Relaxed structures: Ni3Fe

One point defect at a time was put into Ni3Fe: Ni vacancy (site 2 of 4); O interstitial; C interstitial. The perfect cell has 32 atoms. Its lattice was held, and the atoms relaxed.

Ni3Fe (Cm), spin-polarized, relaxed in r2SCAN:
{"group": "Cm", "cell": {"a": 4.967, "b": 16.197, "c": 2.499, "beta": 120.2}, "sites": [["Fe", "4b", 0.3343, 0.3759, 0.3344], ["Ni", "2a", 0.1649, 0.5, 0.6647], ["Ni", "2a", 0.1751, 0, 0.6749], ["Ni", "4b", 0.1644, 0.2503, 0.6642], ["Ni", "4b", 0.3315, 0.1248, 0.3316]]}

Ni3Fe (Cm), spin-polarized, relaxed in PBEsol:
{"group": "Cm", "cell": {"a": 4.938, "b": 16.071, "c": 2.466, "beta": 119.96}, "sites": [["Fe", "4b", 0.165, 0.1242, 0.6652], ["Ni", "2a", 0.3297, 0.5, 0.3294], ["Ni", "2a", 0.3367, 0, 0.3365], ["Ni", "4b", 0.1675, 0.3749, 0.6677], ["Ni", "4b", 0.3343, 0.2494, 0.3341]]}

A neutral Ni vacancy (site 2 of 4) in Ni3Fe (Cm), 32-atom cell, spin-polarized, relaxed in r2SCAN:
31
Lattice="4.9971 0 -4.2924 4.9971 0 4.2924 -1.2493 -8.0984 -2.1462" pbc="T T T"
Ni 3.743 -6.082 -5.009
Ni 1.242 -8.097 -3.602
Ni 6.253 -8.096 -3.623
Ni 3.741 -4.065 -3.575
Ni 6.251 -4.053 -3.572
Fe 5.001 -6.095 -2.852
Fe 7.498 -6.102 -2.867
Ni 2.503 -2.023 -2.863
Ni 4.992 -2.024 -2.864
Fe 2.499 -6.156 -2.815
Ni 5.005 -0.001 -1.455
Ni 0 -4.046 -1.427
Ni 2.503 -4.044 -1.429
Ni 4.988 -4.029 -1.424
Ni 7.498 -4.048 -1.431
Ni 1.251 -6.071 -0.728
Ni 3.746 -6.071 -0.727
Ni 6.25 -6.075 -0.719
Fe 1.248 -2.001 -0.706
Fe 6.251 -2.004 -0.706
Fe 8.746 -1.998 -0.72
Fe 3.746 -1.941 -0.669
Ni 6.249 -4.069 0.722
Ni 3.745 -4.039 0.715
Ni 1.289 0.001 0.724
Ni 6.206 0 0.724
Ni 8.744 -0.001 0.735
Fe 4.991 -6.098 1.439
Ni 2.502 -2.017 1.421
Ni 4.999 -2.029 1.419
Ni 4.989 -0.002 2.812

A neutral Ni vacancy (site 2 of 4) in Ni3Fe (Cm), 32-atom cell, spin-polarized, relaxed in PBEsol:
31
Lattice="4.9322 0 -4.2785 4.9322 0 4.2785 -1.233 -8.0355 -2.1393" pbc="T T T"
Ni 3.7 -6.034 -4.993
Ni 1.229 -8.034 -3.591
Ni 6.173 -8.034 -3.605
Ni 3.693 -4.039 -3.565
Ni 6.17 -4.024 -3.562
Fe 7.399 -6.051 -2.855
Ni 2.464 -2.007 -2.854
Ni 4.934 -2.009 -2.854
Fe 2.466 -6.095 -2.804
Fe 4.929 -6.046 -2.841
Ni 4.938 -0.001 -1.451
Ni 0.042 -8.035 -1.429
Ni 0.002 -4.012 -1.423
Ni 2.473 -4.002 -1.426
Ni 4.924 -3.996 -1.421
Ni 7.4 -4.012 -1.428
Ni 1.24 -6.024 -0.719
Ni 3.692 -6.027 -0.72
Ni 6.161 -6.027 -0.716
Fe 1.237 -1.986 -0.702
Fe 6.164 -1.99 -0.701
Fe 8.631 -1.987 -0.714
Fe 3.699 -1.938 -0.665
Ni 3.698 -4.018 0.711
Ni 6.169 -4.041 0.718
Ni 6.122 -0.001 0.71
Ni 8.631 -0.001 0.719
Fe 4.932 -6.049 1.436
Ni 2.474 -2.001 1.421
Ni 4.929 -2.012 1.421
Ni 4.922 -0.002 2.81

A neutral O interstitial in Ni3Fe (Cm), 32-atom cell, spin-polarized, relaxed in r2SCAN:
33
Lattice="4.9971 0 -4.2924 4.9971 0 4.2924 -1.2493 -8.0984 -2.1462" pbc="T T T"
Ni 3.792 -6.1 -5.036
Ni 3.791 -4.098 -3.584
Ni 6.277 -4.105 -3.612
Ni 6.174 -8.073 -3.542
Fe 2.533 -6.087 -2.907
Fe 5.024 -6.106 -2.865
Fe 7.537 -6.102 -2.869
Ni 2.547 -2.064 -2.872
Ni 5.026 -2.062 -2.871
Ni 2.538 -8.027 -1.595
Ni 0.037 -4.092 -1.458
Ni 2.532 -4.089 -1.459
Ni 5.038 -4.078 -1.454
Ni 7.533 -4.098 -1.455
Ni 2.542 -0.028 -1.486
Ni 5.029 -0.026 -1.486
Ni 6.282 -6.107 -0.753
Fe 3.785 -2.055 -0.771
Ni 1.288 -6.09 -0.735
Ni 3.783 -6.077 -0.736
Fe 1.31 -2.061 -0.715
Fe 6.261 -2.057 -0.716
Fe 8.782 -2.114 -0.627
Ni 3.897 -8.073 0.747
Ni 3.783 -4.088 0.681
Ni 6.286 -4.099 0.672
Ni 1.274 -0.015 0.727
Ni 6.296 -0.016 0.729
Ni 8.784 -0.018 0.738
Fe 5.05 -6.1 1.421
Ni 2.426 -2.133 1.369
Ni 5.144 -2.132 1.368
O 3.784 -1.032 2.093

A neutral O interstitial in Ni3Fe (Cm), 32-atom cell, spin-polarized, relaxed in PBEsol:
33
Lattice="4.9322 0 -4.2785 4.9322 0 4.2785 -1.233 -8.0355 -2.1393" pbc="T T T"
Ni 3.74 -6.053 -5.013
Ni 3.738 -4.07 -3.571
Ni 6.189 -4.078 -3.594
Ni 6.11 -7.991 -3.53
Fe 2.503 -6.053 -2.888
Fe 4.946 -6.052 -2.854
Fe 7.435 -6.042 -2.858
Ni 2.518 -2.047 -2.87
Ni 4.956 -2.048 -2.868
Ni 2.505 -7.977 -1.565
Ni 2.498 -4.048 -1.453
Ni 2.51 -0.03 -1.476
Ni 4.962 -0.03 -1.476
Ni 0.035 -4.06 -1.449
Ni 7.438 -4.063 -1.443
Ni 4.976 -4.042 -1.449
Fe 3.735 -2.045 -0.773
Ni 6.197 -6.056 -0.743
Ni 1.271 -6.037 -0.732
Ni 3.736 -6.027 -0.732
Fe 1.289 -2.043 -0.722
Fe 6.185 -2.04 -0.724
Fe 8.669 -2.095 -0.639
Ni 3.827 -7.989 0.747
Ni 3.737 -4.067 0.683
Ni 6.215 -4.077 0.678
Ni 1.263 -0.012 0.707
Ni 6.209 -0.013 0.709
Ni 8.669 -0.016 0.725
Ni 2.403 -2.123 1.348
Ni 5.073 -2.122 1.347
Fe 4.993 -6.046 1.419
O 3.737 -1.055 2.111

A neutral C interstitial in Ni3Fe (Cm), 32-atom cell, spin-polarized, relaxed in r2SCAN:
33
Lattice="4.9971 0 -4.2924 4.9971 0 4.2924 -1.2493 -8.0984 -2.1462" pbc="T T T"
Ni 3.742 -6.079 -5.022
Ni 1.229 -8.081 -3.597
Ni 3.747 -8.093 -3.606
Ni 6.266 -8.089 -3.605
Ni 3.753 -4.063 -3.591
Ni 6.241 -4.062 -3.591
Fe 4.996 -6.11 -2.877
Ni 2.505 -2.011 -2.866
Ni 4.997 -2.017 -2.891
Fe 2.528 -6.116 -2.847
Fe 7.468 -6.113 -2.841
Ni 4.995 -4.094 -1.519
Ni 0.003 -8.092 -1.398
Ni 2.497 -8.079 -1.399
Ni 4.999 -8.078 -1.406
Ni 7.49 -8.098 -1.396
Ni 2.48 -4.051 -1.442
Ni 7.516 -4.054 -1.442
Ni -0.001 -4.049 -1.405
Fe 3.696 -1.932 -0.757
Fe 6.298 -1.932 -0.76
Ni 1.256 -6.074 -0.727
Ni 3.751 -6.088 -0.71
Ni 6.245 -6.087 -0.715
Fe 1.239 -2.009 -0.702
Fe 8.754 -2.011 -0.701
C 4.997 -3.087 0.019
Ni 3.748 -8.08 0.724
Ni 3.669 -4.1 0.747
Ni 6.328 -4.097 0.745
Ni 2.491 -2.014 1.423
Fe 4.999 -6.096 1.452
Ni 4.998 -1.968 1.488

A neutral C interstitial in Ni3Fe (Cm), 32-atom cell, spin-polarized, relaxed in PBEsol:
33
Lattice="4.9322 0 -4.2785 4.9322 0 4.2785 -1.233 -8.0355 -2.1393" pbc="T T T"
Ni 3.692 -6.023 -4.997
Ni 1.212 -8.015 -3.587
Ni 3.699 -8.027 -3.602
Ni 6.187 -8.022 -3.594
Ni 3.701 -4.033 -3.574
Ni 6.164 -4.034 -3.574
Fe 4.93 -6.06 -2.866
Ni 4.932 -2.003 -2.884
Fe 2.484 -6.063 -2.836
Fe 7.38 -6.06 -2.831
Ni 2.48 -2.001 -2.846
Ni 4.933 -4.066 -1.513
Ni 0.005 -8.03 -1.413
Ni 2.463 -8.021 -1.419
Ni 4.936 -8.017 -1.423
Ni 0 -4.016 -1.39
Ni 2.454 -4.02 -1.432
Ni 7.412 -4.019 -1.431
Fe 3.653 -1.928 -0.754
Fe 6.209 -1.927 -0.754
Ni 1.238 -6.022 -0.717
Ni 3.699 -6.046 -0.708
Ni 6.166 -6.041 -0.715
Fe 1.238 -1.997 -0.697
Fe 8.625 -1.998 -0.697
C 4.932 -3.028 0.002
Ni 3.701 -8.02 0.72
Ni 8.629 0 0.725
Ni 3.635 -4.075 0.75
Ni 6.23 -4.072 0.75
Ni 2.451 -2.004 1.43
Fe 4.933 -6.046 1.451
Ni 4.931 -1.957 1.5
